Relaxed structures: Ag

One point defect at a time was put into pure Ag: Ag vacancy; H interstitial; C interstitial. The perfect cell has 36 atoms. Its lattice was held, and the atoms relaxed.

A neutral H interstitial in Ag (P63/mmc), 36-atom cell, relaxed in PBEsol (VASP):
{"group": "P-3m1", "cell": {"a": 8.609, "c": 9.356}, "sites": [["Ag", "6i", 0.1108, 0.5554, 0.1248], ["Ag", "6i", 0.1112, 0.2223, 0.6249], ["Ag", "6i", 0.1113, 0.5556, 0.6245], ["Ag", "6i", 0.1133, 0.2265, 0.1268], ["Ag", "6i", 0.2223, 0.4445, 0.375], ["Ag", "6i", 0.2228, 0.4456, 0.8743], ["H", "1a", 0, 0, 0]]}

A neutral C interstitial in Ag (P63/mmc), 36-atom cell, relaxed in PBEsol (VASP):
{"group": "P-3m1", "cell": {"a": 8.609, "c": 9.356}, "sites": [["Ag", "6i", 0.1114, 0.5557, 0.1262], ["Ag", "6i", 0.1114, 0.5557, 0.6261], ["Ag", "6i", 0.1114, 0.2228, 0.6235], ["Ag", "6i", 0.1165, 0.233, 0.1326], ["Ag", "6i", 0.2229, 0.4458, 0.3776], ["Ag", "6i", 0.223, 0.446, 0.8753], ["C", "1a", 0, 0, 0]]}
